Computed properties of TlPbGaF6 (P3)

This crystal was modelled from TlSnGaF6 (P3) by replacing Sn by Pb. Relaxed with PBEsol (VASP) in place of PBEsol (our DFT code), this cell has proportions that differ by 3%, so its geometry is uncertain.

Our DFT code relaxed the cell in PBEsol, with our DFT code's soft PAW datasets, plane waves to 420 eV, Gaussian smearing of 0.02 eV. That geometry also served for the hybrid HSE06 (VASP). A copy was also relaxed with the machine-learned potential PET-MAD-S 1.6.

Computing times, on virtual CPUs of a shared AMD EPYC server
Method | k-points | One run
PBEsol (our DFT code) | 5×5×5 | 25 s on 1 CPU
r2SCAN (our DFT code) | 5×5×5 | 21 s on 1 CPU
TASK (VASP) | 5×5×5 | not given
HSE06 (VASP) | 3×3×3 | not given
DSH (our DFT code) | 3×3×3 | 61 s on 1 CPU
HSE06+BSE (VASP) | 5×5×5 | not given
PET-MAD-S 1.6 | n/a | under 1 s on 1 CPU
One run is the wall time to compute the 9-atom cell from scratch, at fixed geometry with those k-points, plus any analysis of its bands, orbitals and charges, which differs between methods. One run of DSH (our DFT code) leaves out the run for its permittivity. The time of a method with +BSE in its name includes its semilocal bands and screening, but not the run whose gap it borrows.

Spin-orbit coupling is left out of the properties listed below, though the crystal holds Pb and Tl.

The crystal is trigonal, P3 (No. 143), with a = 5.730 Å, c = 5.190 Å. Its sites are F 3d (0.0121, 0.4658, 0.229), 3d (0.2389, 0.3564, 0.633); Ga 1b (1/3, 2/3, 0.430); Pb 1c (2/3, 1/3, 0.549); Tl 1a (0, 0, 0.035). Tl has 6 F at 2.76 to 2.82 Å; Ga has 6 F at 1.90 to 1.92 Å; Pb has 6 F at 2.40 to 2.56 Å.

At 0 K, PBEsol finds no imaginary vibration at the zone centre, though PET-MAD-S 1.6 finds a vibration that is very soft or unstable.

Band gap (eV): PBEsol gives 4.40, HSE06 gives 5.66
Formation energy (eV/atom): PBEsol gives −2.345, PET-MAD-S 1.6 gives −2.614
Volume per atom (Å³): PBEsol gives 16.40, PET-MAD-S 1.6 gives 15.56
Mean static permittivity: PBEsol gives 14.0
Bulk modulus (GPa): PBEsol gives 13, PET-MAD-S 1.6 gives 17
Harmonic-mean electron mass (m_e): PBEsol gives 0.695

In PBEsol the gap is indirect; the valence edge is mainly Tl s and F p. In VASP, PBEsol gives a volume per atom of 15.91 Å³. r2SCAN in our DFT code disagrees on the mean static permittivity, giving 21.5. The hybrid DSH in our DFT code disagrees on the band gap, giving 7.33 eV. Excitons were added by the Bethe-Salpeter equation (HSE06+BSE, in VASP), on PBEsol bands moved rigidly to the gap of HSE06. In tests, such excitons' binding energies lay up to 35% above those of published calculations. The ions are held still. In a polar crystal their screening weakens the real binding, at times severalfold if it is well under 1 eV. The equation's k-mesh and limited bands can put its refractive index 5% off, or 10% near the absorption edge. HSE06's gap is often 1 to 3 eV too narrow in a wide-gap crystal, and about 1 eV in a thin film, which puts the excitons too low by as much, and an index up to 15% too high. In HSE06+BSE, the lowest direct exciton's binding energy is 0.80 eV, the lowest bright exciton's energy is 4.91 eV and the mean refractive index at 589 nm is 1.89. The binding energy counts from the smallest direct gap, and that exciton is bright.